Relaxed structures: SnGeSSe

In SnGeSSe, every Ge atom was replaced by Cd or Pb. Each began in the structure of SnGeSSe, and the atoms and the lattice relaxed within its symmetry.

SnGeSSe (Pm), relaxed in rev-vdW-DF2 (VASP):
{"group": "Pm", "cell": {"a": 4.429, "b": 3.939, "c": 11.039, "beta": 90.35}, "sites": [["Ge", "1a", 0.6153, 0, 0.3642], ["Ge", "1b", 0.1478, 0.5, 0.1195], ["S", "1a", 0.496, 0, 0.148], ["S", "1b", 0.4783, 0.5, 0.86], ["Se", "1a", 0.972, 0, 0.6467], ["Se", "1b", 0.0021, 0.5, 0.347], ["Sn", "1a", 0.8776, 0, 0.8956], ["Sn", "1b", 0.4109, 0.5, 0.619]]}

SnCdSSe (Pm), relaxed in rev-vdW-DF2 (VASP):
{"group": "Pm", "cell": {"a": 4.129, "b": 4.116, "c": 11.37, "beta": 90.11}, "sites": [["Cd", "1a", 0.7532, 0, 0.3648], ["Cd", "1b", 0.2963, 0.5, 0.1235], ["S", "1a", 0.737, 0, 0.1295], ["S", "1b", 0.2231, 0.5, 0.8914], ["Se", "1a", 0.7416, 0, 0.6135], ["Se", "1b", 0.2428, 0.5, 0.3645], ["Sn", "1a", 0.761, 0, 0.8903], ["Sn", "1b", 0.2452, 0.5, 0.6226]]}

SnPbSSe (Pm), relaxed in rev-vdW-DF2 (VASP):
{"group": "Pm", "cell": {"a": 4.369, "b": 4.213, "c": 11.694, "beta": 90.05}, "sites": [["Pb", "1a", 0.5877, 0, 0.6275], ["Pb", "1b", 0.1217, 0.5, 0.884], ["S", "1a", 0.5542, 0, 0.8632], ["S", "1b", 0.4676, 0.5, 0.1441], ["Se", "1a", 0.9615, 0, 0.3533], ["Se", "1b", 0.0574, 0.5, 0.6405], ["Sn", "1a", 0.8561, 0, 0.1183], ["Sn", "1b", 0.3938, 0.5, 0.3691]]}

SnCdSSe (Pm), held on the lattice of SnGeSSe, relaxed in rev-vdW-DF2 (VASP):
{"group": "Pm", "cell": {"a": 4.423, "b": 3.943, "c": 11.075, "beta": 90.26}, "sites": [["Cd", "1a", 0.7778, 0, 0.3659], ["Cd", "1b", 0.3241, 0.5, 0.1225], ["S", "1a", 0.7226, 0, 0.1315], ["S", "1b", 0.1949, 0.5, 0.8928], ["Se", "1a", 0.7201, 0, 0.6129], ["Se", "1b", 0.2329, 0.5, 0.3632], ["Sn", "1a", 0.7725, 0, 0.89], ["Sn", "1b", 0.2551, 0.5, 0.6212]]}
